Relaxed structures: Ti2S3Te

Hydrostatic pressure was applied to Ti2S3Te. The atoms and the lattice relaxed at each pressure.

Ti2S3Te (P3m1), relaxed in LDA+SOC (our DFT code):
{"group": "P3m1", "cell": {"a": 3.391, "c": 11.59}, "sites": [["S", "1b", "1/3", "2/3", 0.6299], ["S", "1c", "2/3", "1/3", 0.3895], ["S", "1c", "2/3", "1/3", 0.8605], ["Te", "1b", "1/3", "2/3", 0.1382], ["Ti", "1a", 0, 0, 0.5099], ["Ti", "1a", 0, 0, 0.9721]]}

Ti2S3Te (P3m1), relaxed in optB88-vdW (SIESTA):
{"group": "P3m1", "cell": {"a": 3.52, "c": 12.176}, "sites": [["S", "1b", "1/3", "2/3", 0.6249], ["S", "1c", "2/3", "1/3", 0.3952], ["S", "1c", "2/3", "1/3", 0.8666], ["Te", "1b", "1/3", "2/3", 0.1315], ["Ti", "1a", 0, 0, 0.5104], ["Ti", "1a", 0, 0, 0.9714]]}

Ti2S3Te (P3m1), at 2 GPa, relaxed in r2SCAN+D3(BJ) (our DFT code):
{"group": "P3m1", "cell": {"a": 3.449, "c": 11.65}, "sites": [["S", "1b", "1/3", "2/3", 0.6285], ["S", "1c", "2/3", "1/3", 0.391], ["S", "1c", "2/3", "1/3", 0.8625], ["Te", "1b", "1/3", "2/3", 0.1359], ["Ti", "1a", 0, 0, 0.5101], ["Ti", "1a", 0, 0, 0.972]]}

Ti2S3Te (P3m1), at 2 GPa, relaxed in rVV10 (VASP):
{"group": "P3m1", "cell": {"a": 3.488, "c": 11.733}, "sites": [["S", "1b", "1/3", "2/3", 0.6295], ["S", "1c", "2/3", "1/3", 0.3905], ["S", "1c", "2/3", "1/3", 0.8612], ["Te", "1b", "1/3", "2/3", 0.1376], ["Ti", "1a", 0, 0, 0.5104], ["Ti", "1a", 0, 0, 0.9708]]}

Ti2S3Te (P3m1), at 2 GPa, relaxed in LDA+SOC (our DFT code):
{"group": "P3m1", "cell": {"a": 3.36, "c": 11.325}, "sites": [["S", "1b", "1/3", "2/3", 0.633], ["S", "1c", "2/3", "1/3", 0.3858], ["S", "1c", "2/3", "1/3", 0.8569], ["Te", "1b", "1/3", "2/3", 0.1422], ["Ti", "1a", 0, 0, 0.5096], ["Ti", "1a", 0, 0, 0.9725]]}

Ti2S3Te (P3m1), at 2 GPa, relaxed in r2SCAN+rVV10 (our DFT code):
{"group": "P3m1", "cell": {"a": 3.457, "c": 11.705}, "sites": [["S", "1b", "1/3", "2/3", 0.628], ["S", "1c", "2/3", "1/3", 0.3914], ["S", "1c", "2/3", "1/3", 0.8631], ["Te", "1b", "1/3", "2/3", 0.1354], ["Ti", "1a", 0, 0, 0.51], ["Ti", "1a", 0, 0, 0.9721]]}

Ti2S3Te (P3m1), at 2 GPa, relaxed in HSE06+D3(BJ) (our DFT code):
{"group": "P3m1", "cell": {"a": 3.392, "c": 11.293}, "sites": [["S", "1b", "1/3", "2/3", 0.6315], ["S", "1c", "2/3", "1/3", 0.3859], ["S", "1c", "2/3", "1/3", 0.8594], ["Te", "1b", "1/3", "2/3", 0.1406], ["Ti", "1a", 0, 0, 0.5091], ["Ti", "1a", 0, 0, 0.9736]]}

Ti2S3Te (P3m1), at 2 GPa, relaxed in optB88-vdW (SIESTA):
{"group": "P3m1", "cell": {"a": 3.485, "c": 11.79}, "sites": [["S", "1b", "1/3", "2/3", 0.6291], ["S", "1c", "2/3", "1/3", 0.391], ["S", "1c", "2/3", "1/3", 0.8618], ["Te", "1b", "1/3", "2/3", 0.1365], ["Ti", "1a", 0, 0, 0.5104], ["Ti", "1a", 0, 0, 0.9712]]}

Ti2S3Te (P3m1), at 4 GPa, relaxed in r2SCAN+D3(BJ) (our DFT code):
{"group": "P3m1", "cell": {"a": 3.42, "c": 11.431}, "sites": [["S", "1b", "1/3", "2/3", 0.6309], ["S", "1c", "2/3", "1/3", 0.3881], ["S", "1c", "2/3", "1/3", 0.8598], ["Te", "1b", "1/3", "2/3", 0.1391], ["Ti", "1a", 0, 0, 0.5099], ["Ti", "1a", 0, 0, 0.9722]]}

Ti2S3Te (P3m1), at 4 GPa, relaxed in rVV10 (VASP):
{"group": "P3m1", "cell": {"a": 3.457, "c": 11.531}, "sites": [["S", "1b", "1/3", "2/3", 0.6318], ["S", "1c", "2/3", "1/3", 0.3879], ["S", "1c", "2/3", "1/3", 0.8585], ["Te", "1b", "1/3", "2/3", 0.1405], ["Ti", "1a", 0, 0, 0.5102], ["Ti", "1a", 0, 0, 0.9711]]}

Ti2S3Te (P3m1), at 4 GPa, relaxed in LDA+SOC (our DFT code):
{"group": "P3m1", "cell": {"a": 3.333, "c": 11.152}, "sites": [["S", "1b", "1/3", "2/3", 0.6352], ["S", "1c", "2/3", "1/3", 0.3832], ["S", "1c", "2/3", "1/3", 0.8544], ["Te", "1b", "1/3", "2/3", 0.145], ["Ti", "1a", 0, 0, 0.5094], ["Ti", "1a", 0, 0, 0.9728]]}

Ti2S3Te (P3m1), at 4 GPa, relaxed in r2SCAN+rVV10 (our DFT code):
{"group": "P3m1", "cell": {"a": 3.429, "c": 11.477}, "sites": [["S", "1b", "1/3", "2/3", 0.6305], ["S", "1c", "2/3", "1/3", 0.3884], ["S", "1c", "2/3", "1/3", 0.8603], ["Te", "1b", "1/3", "2/3", 0.1387], ["Ti", "1a", 0, 0, 0.5098], ["Ti", "1a", 0, 0, 0.9723]]}

Ti2S3Te (P3m1), at 4 GPa, relaxed in HSE06+D3(BJ) (our DFT code):
{"group": "P3m1", "cell": {"a": 3.365, "c": 11.126}, "sites": [["S", "1b", "1/3", "2/3", 0.6336], ["S", "1c", "2/3", "1/3", 0.3836], ["S", "1c", "2/3", "1/3", 0.857], ["Te", "1b", "1/3", "2/3", 0.143], ["Ti", "1a", 0, 0, 0.5091], ["Ti", "1a", 0, 0, 0.9736]]}

Ti2S3Te (P3m1), at 4 GPa, relaxed in optB88-vdW (SIESTA):
{"group": "P3m1", "cell": {"a": 3.456, "c": 11.551}, "sites": [["S", "1b", "1/3", "2/3", 0.6318], ["S", "1c", "2/3", "1/3", 0.3883], ["S", "1c", "2/3", "1/3", 0.8587], ["Te", "1b", "1/3", "2/3", 0.1396], ["Ti", "1a", 0, 0, 0.5104], ["Ti", "1a", 0, 0, 0.9712]]}

Ti2S3Te (P3m1), at 6 GPa, relaxed in r2SCAN+D3(BJ) (our DFT code):
{"group": "P3m1", "cell": {"a": 3.394, "c": 11.27}, "sites": [["S", "1b", "1/3", "2/3", 0.6328], ["S", "1c", "2/3", "1/3", 0.3858], ["S", "1c", "2/3", "1/3", 0.8576], ["Te", "1b", "1/3", "2/3", 0.1416], ["Ti", "1a", 0, 0, 0.5097], ["Ti", "1a", 0, 0, 0.9724]]}

Ti2S3Te (P3m1), at 6 GPa, relaxed in rVV10 (VASP):
{"group": "P3m1", "cell": {"a": 3.429, "c": 11.382}, "sites": [["S", "1b", "1/3", "2/3", 0.6336], ["S", "1c", "2/3", "1/3", 0.3858], ["S", "1c", "2/3", "1/3", 0.8564], ["Te", "1b", "1/3", "2/3", 0.1427], ["Ti", "1a", 0, 0, 0.5101], ["Ti", "1a", 0, 0, 0.9713]]}

Ti2S3Te (P3m1), at 6 GPa, relaxed in LDA+SOC (our DFT code):
{"group": "P3m1", "cell": {"a": 3.309, "c": 11.021}, "sites": [["S", "1b", "1/3", "2/3", 0.637], ["S", "1c", "2/3", "1/3", 0.3812], ["S", "1c", "2/3", "1/3", 0.8523], ["Te", "1b", "1/3", "2/3", 0.1471], ["Ti", "1a", 0, 0, 0.5093], ["Ti", "1a", 0, 0, 0.9732]]}

Ti2S3Te (P3m1), at 6 GPa, relaxed in r2SCAN+rVV10 (our DFT code):
{"group": "P3m1", "cell": {"a": 3.403, "c": 11.312}, "sites": [["S", "1b", "1/3", "2/3", 0.6324], ["S", "1c", "2/3", "1/3", 0.3862], ["S", "1c", "2/3", "1/3", 0.8581], ["Te", "1b", "1/3", "2/3", 0.1412], ["Ti", "1a", 0, 0, 0.5097], ["Ti", "1a", 0, 0, 0.9725]]}

Ti2S3Te (P3m1), at 6 GPa, relaxed in HSE06+D3(BJ) (our DFT code):
{"group": "P3m1", "cell": {"a": 3.34, "c": 11.001}, "sites": [["S", "1b", "1/3", "2/3", 0.6354], ["S", "1c", "2/3", "1/3", 0.3818], ["S", "1c", "2/3", "1/3", 0.8551], ["Te", "1b", "1/3", "2/3", 0.1449], ["Ti", "1a", 0, 0, 0.5091], ["Ti", "1a", 0, 0, 0.9738]]}

Ti2S3Te (P3m1), at 6 GPa, relaxed in optB88-vdW (SIESTA):
{"group": "P3m1", "cell": {"a": 3.427, "c": 11.386}, "sites": [["S", "1b", "1/3", "2/3", 0.634], ["S", "1c", "2/3", "1/3", 0.3862], ["S", "1c", "2/3", "1/3", 0.8563], ["Te", "1b", "1/3", "2/3", 0.1418], ["Ti", "1a", 0, 0, 0.5104], ["Ti", "1a", 0, 0, 0.9713]]}
